Relaxed structures: MgHg5S2Te4

Biaxial strain was applied to MgHg5S2Te4 in the (0001) plane. Positive strain is tensile. Indices refer to the conventional cell of the ordered crystal (P3m1). The atoms and the rest of the lattice relaxed, so that the only stress is the imposed one.

MgHg5S2Te4 (P3m1), relaxed in r2SCAN (VASP):
{"group": "P3m1", "cell": {"a": 4.492, "c": 21.957}, "sites": [["Hg", "1a", 0, 0, 0.8129], ["Hg", "1b", "1/3", "2/3", 0.5186], ["Hg", "1b", "1/3", "2/3", 0.992], ["Hg", "1c", "2/3", "1/3", 0.17], ["Hg", "1c", "2/3", "1/3", 0.6647], ["Mg", "1a", 0, 0, 0.3424], ["S", "1b", "1/3", "2/3", 0.6352], ["S", "1c", "2/3", "1/3", 0.7826], ["Te", "1a", 0, 0, 0.4694], ["Te", "1a", 0, 0, 0.943], ["Te", "1b", "1/3", "2/3", 0.1204], ["Te", "1c", "2/3", "1/3", 0.2988]]}

MgHg5S2Te4 (P3m1), relaxed in LDA (VASP):
{"group": "P3m1", "cell": {"a": 4.409, "c": 21.608}, "sites": [["Hg", "1a", 0, 0, 0.8126], ["Hg", "1b", "1/3", "2/3", 0.5197], ["Hg", "1b", "1/3", "2/3", 0.9916], ["Hg", "1c", "2/3", "1/3", 0.1693], ["Hg", "1c", "2/3", "1/3", 0.6648], ["Mg", "1a", 0, 0, 0.3429], ["S", "1b", "1/3", "2/3", 0.6361], ["S", "1c", "2/3", "1/3", 0.7829], ["Te", "1a", 0, 0, 0.4704], ["Te", "1a", 0, 0, 0.9425], ["Te", "1b", "1/3", "2/3", 0.1196], ["Te", "1c", "2/3", "1/3", 0.2976]]}

MgHg5S2Te4 (P3m1), relaxed in TM (VASP):
{"group": "P3m1", "cell": {"a": 4.464, "c": 21.801}, "sites": [["Hg", "1a", 0, 0, 0.8116], ["Hg", "1b", "1/3", "2/3", 0.5194], ["Hg", "1b", "1/3", "2/3", 0.9916], ["Hg", "1c", "2/3", "1/3", 0.1702], ["Hg", "1c", "2/3", "1/3", 0.6638], ["Mg", "1a", 0, 0, 0.343], ["S", "1b", "1/3", "2/3", 0.6366], ["S", "1c", "2/3", "1/3", 0.7827], ["Te", "1a", 0, 0, 0.4702], ["Te", "1a", 0, 0, 0.942], ["Te", "1b", "1/3", "2/3", 0.12], ["Te", "1c", "2/3", "1/3", 0.2989]]}

MgHg5S2Te4 (P3m1), relaxed in PBEsol+D3 (SIESTA):
{"group": "P3m1", "cell": {"a": 4.379, "c": 21.301}, "sites": [["Hg", "1a", 0, 0, 0.8085], ["Hg", "1b", "1/3", "2/3", 0.523], ["Hg", "1b", "1/3", "2/3", 0.9889], ["Hg", "1c", "2/3", "1/3", 0.1675], ["Hg", "1c", "2/3", "1/3", 0.6641], ["Mg", "1a", 0, 0, 0.3452], ["S", "1b", "1/3", "2/3", 0.6402], ["S", "1c", "2/3", "1/3", 0.7834], ["Te", "1a", 0, 0, 0.4741], ["Te", "1a", 0, 0, 0.9402], ["Te", "1b", "1/3", "2/3", 0.1179], ["Te", "1c", "2/3", "1/3", 0.297]]}

MgHg5S2Te4 (P3m1), -1.2% biaxial strain in the (0001) plane, relaxed in r2SCAN (VASP):
{"group": "P3m1", "cell": {"a": 4.438, "c": 22.177}, "sites": [["Hg", "1a", 0, 0, 0.8136], ["Hg", "1b", "1/3", "2/3", 0.5195], ["Hg", "1b", "1/3", "2/3", 0.993], ["Hg", "1c", "2/3", "1/3", 0.1709], ["Hg", "1c", "2/3", "1/3", 0.6653], ["Mg", "1a", 0, 0, 0.3429], ["S", "1b", "1/3", "2/3", 0.6345], ["S", "1c", "2/3", "1/3", 0.782], ["Te", "1a", 0, 0, 0.4686], ["Te", "1a", 0, 0, 0.9423], ["Te", "1b", "1/3", "2/3", 0.1197], ["Te", "1c", "2/3", "1/3", 0.2978]]}

MgHg5S2Te4 (P3m1), -1.2% biaxial strain in the (0001) plane, relaxed in PBEsol (GPAW):
{"group": "P3m1", "cell": {"a": 4.397, "c": 22.042}, "sites": [["Hg", "1a", 0, 0, 0.8141], ["Hg", "1b", "1/3", "2/3", 0.52], ["Hg", "1b", "1/3", "2/3", 0.9929], ["Hg", "1c", "2/3", "1/3", 0.17], ["Hg", "1c", "2/3", "1/3", 0.6657], ["Mg", "1a", 0, 0, 0.3432], ["S", "1b", "1/3", "2/3", 0.6349], ["S", "1c", "2/3", "1/3", 0.7824], ["Te", "1a", 0, 0, 0.4692], ["Te", "1a", 0, 0, 0.9422], ["Te", "1b", "1/3", "2/3", 0.119], ["Te", "1c", "2/3", "1/3", 0.2964]]}

MgHg5S2Te4 (P3m1), -1.2% biaxial strain in the (0001) plane, relaxed in LDA (VASP):
{"group": "P3m1", "cell": {"a": 4.356, "c": 21.838}, "sites": [["Hg", "1a", 0, 0, 0.8133], ["Hg", "1b", "1/3", "2/3", 0.5207], ["Hg", "1b", "1/3", "2/3", 0.9926], ["Hg", "1c", "2/3", "1/3", 0.1701], ["Hg", "1c", "2/3", "1/3", 0.6655], ["Mg", "1a", 0, 0, 0.3435], ["S", "1b", "1/3", "2/3", 0.6355], ["S", "1c", "2/3", "1/3", 0.7823], ["Te", "1a", 0, 0, 0.4696], ["Te", "1a", 0, 0, 0.9416], ["Te", "1b", "1/3", "2/3", 0.1188], ["Te", "1c", "2/3", "1/3", 0.2966]]}

MgHg5S2Te4 (P3m1), -1.2% biaxial strain in the (0001) plane, relaxed in TM (VASP):
{"group": "P3m1", "cell": {"a": 4.411, "c": 22.061}, "sites": [["Hg", "1a", 0, 0, 0.8127], ["Hg", "1b", "1/3", "2/3", 0.5203], ["Hg", "1b", "1/3", "2/3", 0.9928], ["Hg", "1c", "2/3", "1/3", 0.1711], ["Hg", "1c", "2/3", "1/3", 0.6647], ["Mg", "1a", 0, 0, 0.3435], ["S", "1b", "1/3", "2/3", 0.6356], ["S", "1c", "2/3", "1/3", 0.7819], ["Te", "1a", 0, 0, 0.4691], ["Te", "1a", 0, 0, 0.9413], ["Te", "1b", "1/3", "2/3", 0.1192], ["Te", "1c", "2/3", "1/3", 0.2978]]}

MgHg5S2Te4 (P3m1), -1.2% biaxial strain in the (0001) plane, relaxed in PBEsol+D3 (SIESTA):
{"group": "P3m1", "cell": {"a": 4.325, "c": 21.597}, "sites": [["Hg", "1a", 0, 0, 0.8105], ["Hg", "1b", "1/3", "2/3", 0.5236], ["Hg", "1b", "1/3", "2/3", 0.9903], ["Hg", "1c", "2/3", "1/3", 0.1684], ["Hg", "1c", "2/3", "1/3", 0.6655], ["Mg", "1a", 0, 0, 0.3455], ["S", "1b", "1/3", "2/3", 0.6387], ["S", "1c", "2/3", "1/3", 0.7828], ["Te", "1a", 0, 0, 0.4725], ["Te", "1a", 0, 0, 0.9397], ["Te", "1b", "1/3", "2/3", 0.1169], ["Te", "1c", "2/3", "1/3", 0.2956]]}

MgHg5S2Te4 (P3m1), +1.2% biaxial strain in the (0001) plane, relaxed in r2SCAN (VASP):
{"group": "P3m1", "cell": {"a": 4.546, "c": 21.745}, "sites": [["Hg", "1a", 0, 0, 0.8122], ["Hg", "1b", "1/3", "2/3", 0.5177], ["Hg", "1b", "1/3", "2/3", 0.991], ["Hg", "1c", "2/3", "1/3", 0.1692], ["Hg", "1c", "2/3", "1/3", 0.6642], ["Mg", "1a", 0, 0, 0.3419], ["S", "1b", "1/3", "2/3", 0.6357], ["S", "1c", "2/3", "1/3", 0.7832], ["Te", "1a", 0, 0, 0.4703], ["Te", "1a", 0, 0, 0.9437], ["Te", "1b", "1/3", "2/3", 0.1211], ["Te", "1c", "2/3", "1/3", 0.2997]]}

MgHg5S2Te4 (P3m1), +1.2% biaxial strain in the (0001) plane, relaxed in PBEsol (GPAW):
{"group": "P3m1", "cell": {"a": 4.504, "c": 21.6}, "sites": [["Hg", "1a", 0, 0, 0.8128], ["Hg", "1b", "1/3", "2/3", 0.518], ["Hg", "1b", "1/3", "2/3", 0.991], ["Hg", "1c", "2/3", "1/3", 0.1684], ["Hg", "1c", "2/3", "1/3", 0.6645], ["Mg", "1a", 0, 0, 0.342], ["S", "1b", "1/3", "2/3", 0.636], ["S", "1c", "2/3", "1/3", 0.7837], ["Te", "1a", 0, 0, 0.4708], ["Te", "1a", 0, 0, 0.9439], ["Te", "1b", "1/3", "2/3", 0.1206], ["Te", "1c", "2/3", "1/3", 0.2983]]}

MgHg5S2Te4 (P3m1), +1.2% biaxial strain in the (0001) plane, relaxed in LDA (VASP):
{"group": "P3m1", "cell": {"a": 4.462, "c": 21.385}, "sites": [["Hg", "1a", 0, 0, 0.812], ["Hg", "1b", "1/3", "2/3", 0.5186], ["Hg", "1b", "1/3", "2/3", 0.9907], ["Hg", "1c", "2/3", "1/3", 0.1685], ["Hg", "1c", "2/3", "1/3", 0.6642], ["Mg", "1a", 0, 0, 0.3422], ["S", "1b", "1/3", "2/3", 0.6367], ["S", "1c", "2/3", "1/3", 0.7835], ["Te", "1a", 0, 0, 0.4712], ["Te", "1a", 0, 0, 0.9433], ["Te", "1b", "1/3", "2/3", 0.1205], ["Te", "1c", "2/3", "1/3", 0.2986]]}

MgHg5S2Te4 (P3m1), +1.2% biaxial strain in the (0001) plane, relaxed in TM (VASP):
{"group": "P3m1", "cell": {"a": 4.518, "c": 21.544}, "sites": [["Hg", "1a", 0, 0, 0.8105], ["Hg", "1b", "1/3", "2/3", 0.5185], ["Hg", "1b", "1/3", "2/3", 0.9904], ["Hg", "1c", "2/3", "1/3", 0.1692], ["Hg", "1c", "2/3", "1/3", 0.6631], ["Mg", "1a", 0, 0, 0.3424], ["S", "1b", "1/3", "2/3", 0.6376], ["S", "1c", "2/3", "1/3", 0.7834], ["Te", "1a", 0, 0, 0.4713], ["Te", "1a", 0, 0, 0.9428], ["Te", "1b", "1/3", "2/3", 0.1208], ["Te", "1c", "2/3", "1/3", 0.3]]}

MgHg5S2Te4 (P3m1), +1.2% biaxial strain in the (0001) plane, relaxed in PBEsol+D3 (SIESTA):
{"group": "P3m1", "cell": {"a": 4.43, "c": 21.007}, "sites": [["Hg", "1a", 0, 0, 0.8064], ["Hg", "1b", "1/3", "2/3", 0.5226], ["Hg", "1b", "1/3", "2/3", 0.9874], ["Hg", "1c", "2/3", "1/3", 0.1666], ["Hg", "1c", "2/3", "1/3", 0.6628], ["Mg", "1a", 0, 0, 0.3449], ["S", "1b", "1/3", "2/3", 0.6419], ["S", "1c", "2/3", "1/3", 0.7839], ["Te", "1a", 0, 0, 0.4758], ["Te", "1a", 0, 0, 0.9404], ["Te", "1b", "1/3", "2/3", 0.1187], ["Te", "1c", "2/3", "1/3", 0.2985]]}

MgHg5S2Te4 (P3m1), +2.4% biaxial strain in the (0001) plane, relaxed in r2SCAN (VASP):
{"group": "P3m1", "cell": {"a": 4.6, "c": 21.542}, "sites": [["Hg", "1a", 0, 0, 0.8118], ["Hg", "1b", "1/3", "2/3", 0.5168], ["Hg", "1b", "1/3", "2/3", 0.9901], ["Hg", "1c", "2/3", "1/3", 0.1684], ["Hg", "1c", "2/3", "1/3", 0.6639], ["Mg", "1a", 0, 0, 0.3413], ["S", "1b", "1/3", "2/3", 0.6361], ["S", "1c", "2/3", "1/3", 0.7838], ["Te", "1a", 0, 0, 0.4709], ["Te", "1a", 0, 0, 0.9445], ["Te", "1b", "1/3", "2/3", 0.1218], ["Te", "1c", "2/3", "1/3", 0.3005]]}

MgHg5S2Te4 (P3m1), +2.4% biaxial strain in the (0001) plane, relaxed in PBEsol (GPAW):
{"group": "P3m1", "cell": {"a": 4.558, "c": 21.392}, "sites": [["Hg", "1a", 0, 0, 0.8123], ["Hg", "1b", "1/3", "2/3", 0.517], ["Hg", "1b", "1/3", "2/3", 0.9902], ["Hg", "1c", "2/3", "1/3", 0.1677], ["Hg", "1c", "2/3", "1/3", 0.6641], ["Mg", "1a", 0, 0, 0.3414], ["S", "1b", "1/3", "2/3", 0.6364], ["S", "1c", "2/3", "1/3", 0.7842], ["Te", "1a", 0, 0, 0.4715], ["Te", "1a", 0, 0, 0.9447], ["Te", "1b", "1/3", "2/3", 0.1214], ["Te", "1c", "2/3", "1/3", 0.2993]]}

MgHg5S2Te4 (P3m1), +2.4% biaxial strain in the (0001) plane, relaxed in LDA (VASP):
{"group": "P3m1", "cell": {"a": 4.515, "c": 21.169}, "sites": [["Hg", "1a", 0, 0, 0.8115], ["Hg", "1b", "1/3", "2/3", 0.5176], ["Hg", "1b", "1/3", "2/3", 0.9898], ["Hg", "1c", "2/3", "1/3", 0.1677], ["Hg", "1c", "2/3", "1/3", 0.6638], ["Mg", "1a", 0, 0, 0.3416], ["S", "1b", "1/3", "2/3", 0.6371], ["S", "1c", "2/3", "1/3", 0.7841], ["Te", "1a", 0, 0, 0.4719], ["Te", "1a", 0, 0, 0.9441], ["Te", "1b", "1/3", "2/3", 0.1212], ["Te", "1c", "2/3", "1/3", 0.2996]]}

MgHg5S2Te4 (P3m1), +2.4% biaxial strain in the (0001) plane, relaxed in TM (VASP):
{"group": "P3m1", "cell": {"a": 4.572, "c": 21.294}, "sites": [["Hg", "1a", 0, 0, 0.8096], ["Hg", "1b", "1/3", "2/3", 0.5175], ["Hg", "1b", "1/3", "2/3", 0.9892], ["Hg", "1c", "2/3", "1/3", 0.1683], ["Hg", "1c", "2/3", "1/3", 0.6625], ["Mg", "1a", 0, 0, 0.3418], ["S", "1b", "1/3", "2/3", 0.6384], ["S", "1c", "2/3", "1/3", 0.7842], ["Te", "1a", 0, 0, 0.4723], ["Te", "1a", 0, 0, 0.9435], ["Te", "1b", "1/3", "2/3", 0.1216], ["Te", "1c", "2/3", "1/3", 0.3011]]}

MgHg5S2Te4 (P3m1), +2.4% biaxial strain in the (0001) plane, relaxed in PBEsol+D3 (SIESTA):
{"group": "P3m1", "cell": {"a": 4.483, "c": 20.711}, "sites": [["Hg", "1a", 0, 0, 0.8045], ["Hg", "1b", "1/3", "2/3", 0.5219], ["Hg", "1b", "1/3", "2/3", 0.9859], ["Hg", "1c", "2/3", "1/3", 0.1659], ["Hg", "1c", "2/3", "1/3", 0.6616], ["Mg", "1a", 0, 0, 0.3445], ["S", "1b", "1/3", "2/3", 0.6433], ["S", "1c", "2/3", "1/3", 0.7846], ["Te", "1a", 0, 0, 0.4773], ["Te", "1a", 0, 0, 0.9408], ["Te", "1b", "1/3", "2/3", 0.1196], ["Te", "1c", "2/3", "1/3", 0.3002]]}

MgHg5S2Te4 (P3m1), +2.4% biaxial strain in the (0001) plane, other dimensions held, relaxed in r2SCAN (VASP):
{"group": "P3m1", "cell": {"a": 4.6, "c": 21.957}, "sites": [["Hg", "1a", 0, 0, 0.8132], ["Hg", "1b", "1/3", "2/3", 0.5174], ["Hg", "1b", "1/3", "2/3", 0.9911], ["Hg", "1c", "2/3", "1/3", 0.1688], ["Hg", "1c", "2/3", "1/3", 0.6648], ["Mg", "1a", 0, 0, 0.3416], ["S", "1b", "1/3", "2/3", 0.6349], ["S", "1c", "2/3", "1/3", 0.7831], ["Te", "1a", 0, 0, 0.4701], ["Te", "1a", 0, 0, 0.9443], ["Te", "1b", "1/3", "2/3", 0.1212], ["Te", "1c", "2/3", "1/3", 0.2994]]}

MgHg5S2Te4 (P3m1), +2.4% biaxial strain in the (0001) plane, other dimensions held, relaxed in PBEsol (GPAW):
{"group": "P3m1", "cell": {"a": 4.558, "c": 21.817}, "sites": [["Hg", "1a", 0, 0, 0.8137], ["Hg", "1b", "1/3", "2/3", 0.5176], ["Hg", "1b", "1/3", "2/3", 0.9911], ["Hg", "1c", "2/3", "1/3", 0.168], ["Hg", "1c", "2/3", "1/3", 0.6651], ["Mg", "1a", 0, 0, 0.3417], ["S", "1b", "1/3", "2/3", 0.6352], ["S", "1c", "2/3", "1/3", 0.7836], ["Te", "1a", 0, 0, 0.4708], ["Te", "1a", 0, 0, 0.9445], ["Te", "1b", "1/3", "2/3", 0.1208], ["Te", "1c", "2/3", "1/3", 0.2979]]}

MgHg5S2Te4 (P3m1), +2.4% biaxial strain in the (0001) plane, other dimensions held, relaxed in LDA (VASP):
{"group": "P3m1", "cell": {"a": 4.515, "c": 21.607}, "sites": [["Hg", "1a", 0, 0, 0.813], ["Hg", "1b", "1/3", "2/3", 0.5182], ["Hg", "1b", "1/3", "2/3", 0.9908], ["Hg", "1c", "2/3", "1/3", 0.168], ["Hg", "1c", "2/3", "1/3", 0.6649], ["Mg", "1a", 0, 0, 0.3419], ["S", "1b", "1/3", "2/3", 0.6358], ["S", "1c", "2/3", "1/3", 0.7835], ["Te", "1a", 0, 0, 0.4712], ["Te", "1a", 0, 0, 0.944], ["Te", "1b", "1/3", "2/3", 0.1205], ["Te", "1c", "2/3", "1/3", 0.2981]]}

MgHg5S2Te4 (P3m1), +2.4% biaxial strain in the (0001) plane, other dimensions held, relaxed in TM (VASP):
{"group": "P3m1", "cell": {"a": 4.572, "c": 21.799}, "sites": [["Hg", "1a", 0, 0, 0.8118], ["Hg", "1b", "1/3", "2/3", 0.5179], ["Hg", "1b", "1/3", "2/3", 0.9907], ["Hg", "1c", "2/3", "1/3", 0.1689], ["Hg", "1c", "2/3", "1/3", 0.6639], ["Mg", "1a", 0, 0, 0.3421], ["S", "1b", "1/3", "2/3", 0.6363], ["S", "1c", "2/3", "1/3", 0.7833], ["Te", "1a", 0, 0, 0.471], ["Te", "1a", 0, 0, 0.9435], ["Te", "1b", "1/3", "2/3", 0.121], ["Te", "1c", "2/3", "1/3", 0.2995]]}

MgHg5S2Te4 (P3m1), +2.4% biaxial strain in the (0001) plane, other dimensions held, relaxed in PBEsol+D3 (SIESTA):
{"group": "P3m1", "cell": {"a": 4.483, "c": 21.306}, "sites": [["Hg", "1a", 0, 0, 0.8082], ["Hg", "1b", "1/3", "2/3", 0.5219], ["Hg", "1b", "1/3", "2/3", 0.9876], ["Hg", "1c", "2/3", "1/3", 0.1661], ["Hg", "1c", "2/3", "1/3", 0.664], ["Mg", "1a", 0, 0, 0.3447], ["S", "1b", "1/3", "2/3", 0.6404], ["S", "1c", "2/3", "1/3", 0.7839], ["Te", "1a", 0, 0, 0.4756], ["Te", "1a", 0, 0, 0.9414], ["Te", "1b", "1/3", "2/3", 0.1186], ["Te", "1c", "2/3", "1/3", 0.2976]]}
